Computed properties of Mn6ZnInC2 (P4/mmm)

This crystal was modelled from Mn6ZnGaC2 (P4/mmm; itself made from Mn3ZnC by substitution) by replacing Ga by In.

The geometry is from PBEsol (VASP, 520 eV cutoff) under symmetry constraints. Values from the machine-learned potential MACE-MPA-0 follow a separate relaxation.

Computing times, on virtual CPUs of a shared server
Method | k-points | One run
PBEsol (VASP) | 8×8×4 | 2.3 min on 12 CPUs
MACE-MPA-0 | n/a | under 1 s on 1 CPU
One run is the wall time to compute the 10-atom cell from scratch, at fixed geometry with those k-points, plus any analysis of its bands, orbitals and charges, which differs between methods.

The density of states is a broadened average over interpolated bands, and can be 20% or more from the value at the Fermi level itself. The formation energy's elemental references include diamond-cubic C and antiferromagnetic fcc Mn. The spins were started parallel, and another order may lie lower.

The crystal is tetragonal, P4/mmm (No. 123), with a = 3.829 Å, c = 7.622 Å. Its sites are C 2h (1/2, 1/2, 0.251); Mn 1c (1/2, 1/2, 0), 4i (0, 1/2, 0.264), 1d (1/2, 1/2, 1/2); Zn 1b (0, 0, 1/2); In 1a (0, 0, 0).

Property | PBEsol | MACE-MPA-0
Formation energy (eV/atom) | −0.047 | −0.065
Spin moment per atom (μB) | 0.99 | n/a
Volume per atom (Å³) | 11.17 | 12.10
Bulk modulus (GPa) | n/a | 148
Density of states at E_F (states/eV per atom) | 0.99 | n/a

It has no band gap in PBEsol, and the states at the Fermi level are mainly Mn d.

At 0 K, MACE-MPA-0 finds no imaginary vibration in a supercell of 40 atoms.